Relaxed structures: Si3N4

In Si3N4, one Si atom in 12 (site 1 of 2) was replaced by Zn or Se. All runs used one cell of 28 atoms, in which the atoms and the lattice relaxed.

Si3N4 (P31c), relaxed in r2SCAN (our DFT code):
{"group": "P31c", "cell": {"a": 7.752, "c": 5.619}, "sites": [["N", "2a", 0, 0, 0.2928], ["N", "2b", "1/3", "2/3", 0.9443], ["N", "6c", 0.0034, 0.6852, 0.0385], ["N", "6c", 0.0455, 0.3902, 0.2726], ["Si", "6c", 0.082, 0.5125, 0.9999], ["Si", "6c", 0.0863, 0.8328, 0.2921]]}

Si3N4 (P31c), relaxed in SOGGA (VASP):
{"group": "P31c", "cell": {"a": 7.765, "c": 5.63}, "sites": [["N", "2a", 0, 0, 0.2934], ["N", "2b", "1/3", "2/3", 0.9423], ["N", "6c", 0.0037, 0.6845, 0.039], ["N", "6c", 0.0452, 0.3893, 0.2724], ["Si", "6c", 0.0826, 0.5115, 0.9997], ["Si", "6c", 0.0858, 0.8323, 0.2925]]}

Zn substituting for Si (site 1 of 2) in Si3N4 (P31c), 1 in 12, spin-polarized, relaxed in r2SCAN (our DFT code):
28
Lattice="0.0156 0.0495 5.6621 7.8497 0.0078 0.0216 -3.9181 6.7497 0.0482" pbc="T T T"
Zn 0.254 6.232 0.109
N -0.029 4.337 0.384
N 7.836 0.02 1.233
Si 1.646 0.58 1.196
Si 3.606 5.053 1.21
Si 6.569 1.195 1.266
N 1.74 2.332 1.317
N 5.094 4.13 1.312
N 5.04 0.45 1.419
N 2.485 0.071 2.638
N -1.191 2.234 2.637
N 2.744 4.609 2.649
Si 4.138 0.603 2.875
Si 2.353 2.927 2.857
Si 5.315 3.334 2.862
N 3.943 2.295 3.18
N 7.844 0.044 3.998
Si -0.299 1.752 4.032
Si 2.604 5.661 4.024
N 1.115 6.459 4.029
N 1.204 2.658 4.145
N -2.211 4.454 4.131
Si -2.277 6.208 4.067
N 6.613 2.172 5.473
N 2.678 4.679 5.48
N -1.577 6.762 5.499
Si 1.419 3.485 5.674
Si -1.612 3.866 5.659

Zn substituting for Si (site 1 of 2) in Si3N4 (P31c), 1 in 12, spin-polarized, relaxed in PBEsol (our DFT code):
28
Lattice="0.0123 0.047 5.6635 7.8808 0.0053 0.0169 -3.9359 6.7619 0.0474" pbc="T T T"
Zn 0.256 6.233 0.097
N -0.03 4.355 0.383
N 7.867 0.018 1.227
Si 1.652 0.584 1.195
Si 3.619 5.054 1.203
Si 6.575 1.188 1.255
N 1.748 2.333 1.318
N 5.11 4.137 1.31
N 5.054 0.443 1.396
N 2.496 0.074 2.639
N -1.207 2.235 2.635
N 2.756 4.608 2.649
Si 4.163 0.601 2.855
Si 2.365 2.916 2.861
Si 5.322 3.336 2.862
N 3.958 2.293 3.191
N 7.873 0.041 3.989
Si -0.301 1.762 4.028
Si 2.607 5.665 4.022
N 1.12 6.48 4.037
N 1.21 2.655 4.149
N -2.233 4.461 4.133
Si -2.289 6.211 4.062
N 6.649 2.184 5.468
N 2.683 4.679 5.476
N -1.585 6.755 5.504
Si 1.403 3.495 5.682
Si -1.611 3.889 5.668

Zn substituting for Si (site 1 of 2) in Si3N4 (P31c), 1 in 12, spin-polarized, relaxed in SOGGA (VASP):
28
Lattice="0.0128 0.048 5.6601 7.8762 0.0041 0.0175 -3.9346 6.7549 0.0483" pbc="T T T"
Zn 0.257 6.226 0.098
N -0.031 4.349 0.389
N 7.862 0.017 1.226
Si 1.651 0.583 1.195
Si 3.616 5.048 1.202
Si 6.573 1.188 1.256
N 1.747 2.329 1.318
N 5.106 4.133 1.31
N 5.052 0.443 1.396
N 2.495 0.073 2.637
N -1.204 2.237 2.632
N 2.753 4.602 2.646
Si 4.161 0.601 2.854
Si 2.363 2.91 2.861
Si 5.317 3.333 2.861
N 3.955 2.29 3.195
N 7.868 0.041 3.986
Si -0.301 1.761 4.026
Si 2.606 5.657 4.019
N 1.12 6.473 4.035
N 1.209 2.65 4.148
N -2.234 4.457 4.131
Si -2.29 6.205 4.06
N 6.643 2.182 5.464
N 2.683 4.672 5.472
N -1.584 6.747 5.502
Si 1.401 3.491 5.68
Si -1.611 3.89 5.665

Se substituting for Si (site 1 of 2) in Si3N4 (P31c), 1 in 12, relaxed in r2SCAN (our DFT code):
28
Lattice="0.083 0.0844 5.6872 7.8684 0.0545 0.1146 -3.8871 6.7319 0.0435" pbc="T T T"
N -0.071 4.334 0.233
Se 0.151 6.137 0.184
N 0.097 0.047 1.169
Si 1.7 0.621 1.195
N 1.82 2.364 1.346
Si 3.62 5.145 1.293
Si 6.683 1.265 1.429
N 5.096 4.177 1.376
N 5.392 0.359 1.829
N 2.574 0.079 2.609
N -1.054 2.377 2.642
N 2.787 4.665 2.753
Si 2.439 2.966 2.916
Si 5.376 3.391 2.93
Si 4.232 0.652 2.953
N 4.014 2.336 3.265
Si -2.259 6.199 3.986
N 7.871 0.142 4.076
Si -0.236 1.821 4.056
N -2.222 4.469 4.121
Si 2.652 5.74 4.108
N 1.312 2.656 4.213
N 1.054 6.442 4.271
N -1.476 6.748 5.438
N 6.697 2.237 5.599
Si -1.61 3.849 5.639
N 2.713 4.792 5.597
Si 1.511 3.526 5.722

Se substituting for Si (site 1 of 2) in Si3N4 (P31c), 1 in 12, relaxed in PBEsol (our DFT code):
28
Lattice="0.0859 0.0799 5.6878 7.8968 0.0456 0.1183 -3.9087 6.7379 0.0364" pbc="T T T"
Se 0.158 6.171 0.21
N -0.068 4.353 0.257
N 0.096 0.045 1.161
Si 1.705 0.618 1.181
N 1.815 2.361 1.346
Si 3.627 5.138 1.285
Si 6.707 1.251 1.43
N 5.11 4.178 1.379
N 5.423 0.298 1.826
N 2.591 0.069 2.596
N -1.076 2.369 2.64
N 2.8 4.65 2.75
Si 2.444 2.949 2.914
Si 5.383 3.386 2.932
Si 4.25 0.633 2.958
N 4.026 2.32 3.257
Si -2.274 6.203 3.973
N 7.9 0.132 4.071
Si -0.242 1.819 4.055
N -2.233 4.47 4.12
Si 2.657 5.737 4.099
N 1.308 2.653 4.211
N 1.066 6.454 4.281
N -1.49 6.755 5.419
N 6.722 2.234 5.607
Si -1.608 3.867 5.644
N 2.721 4.783 5.589
Si 1.506 3.526 5.724

Se substituting for Si (site 1 of 2) in Si3N4 (P31c), 1 in 12, relaxed in SOGGA (VASP):
28
Lattice="0.0863 0.0788 5.679 7.8955 0.0414 0.1188 -3.9115 6.7267 0.035" pbc="T T T"
Se 0.154 6.174 0.22
N -0.069 4.353 0.27
N 0.097 0.045 1.153
Si 1.704 0.617 1.174
N 1.812 2.357 1.344
Si 3.622 5.126 1.28
Si 6.708 1.242 1.43
N 5.106 4.17 1.377
N 5.436 0.267 1.834
N 2.593 0.063 2.585
N -1.079 2.367 2.633
N 2.799 4.634 2.744
Si 2.442 2.936 2.91
Si 5.376 3.377 2.927
Si 4.25 0.622 2.955
N 4.025 2.307 3.252
Si -0.245 1.817 4.048
Si -2.279 6.192 3.961
N 7.899 0.129 4.059
N -2.235 4.461 4.114
Si 2.651 5.726 4.085
N 1.304 2.647 4.206
N 1.062 6.441 4.281
N -1.495 6.745 5.402
N 6.718 2.227 5.6
Si -1.606 3.867 5.638
N 2.721 4.771 5.575
Si 1.502 3.522 5.717
